Trigonal Li2CuN from first principles

The starting structure is that of Li3N (P6/mmm), with 1/3 of the Li replaced by Cu in one ordered arrangement.

How was it computed?
Structure relaxed by PBEsol in the program VASP. Relaxed separately: the machine-learned potential PET-MAD-S 1.6.

Computing times, on virtual CPUs of a shared server
Method | k-points | One run
PBEsol (VASP) | 11×11×5 | 3 min on 1 CPU
r2SCAN (VASP) | 11×11×5 | 7.6 min on 2 CPUs
PET-MAD-S 1.6 | n/a | under 1 s on 1 CPU
One run is the wall time to compute the 8-atom cell from scratch, at fixed geometry with those k-points, plus any analysis of its bands, orbitals and charges, which differs between methods.

The density of states is a broadened average over interpolated bands, and can be 20% or more from the value at the Fermi level itself.

Where are the atoms?
The crystal is trigonal (P3m1). Its primitive cell in extended XYZ format, in Å:
8
Lattice="1.8125 3.1393 0 1.8125 -3.1393 0 0 0 -7.5102" pbc="T T T"
Li 1.812 -1.046 -1.914
Li 1.812 1.046 -6.966
Li 1.812 1.046 -3.607
Li 0 0 -4.15
N 1.812 -1.046 -0.006
N 1.812 -1.046 -3.803
Cu 0 0 -0.204
Cu 1.812 -1.046 -5.636

What does the calculation predict?
Formation energy (eV/atom): PBEsol gives −0.217, PET-MAD-S 1.6 gives −0.249
Volume per atom (Å³): PBEsol gives 10.68, PET-MAD-S 1.6 gives 10.72
Bulk modulus (GPa): PET-MAD-S 1.6 gives 70
Density of states at E_F (states/eV per atom): PBEsol gives 0.10

It has no band gap in PBEsol.

What is known of its stability?
At 0 K, PET-MAD-S 1.6 finds it unstable, with imaginary vibration in a supercell of 32 atoms (down to 29i cm⁻¹).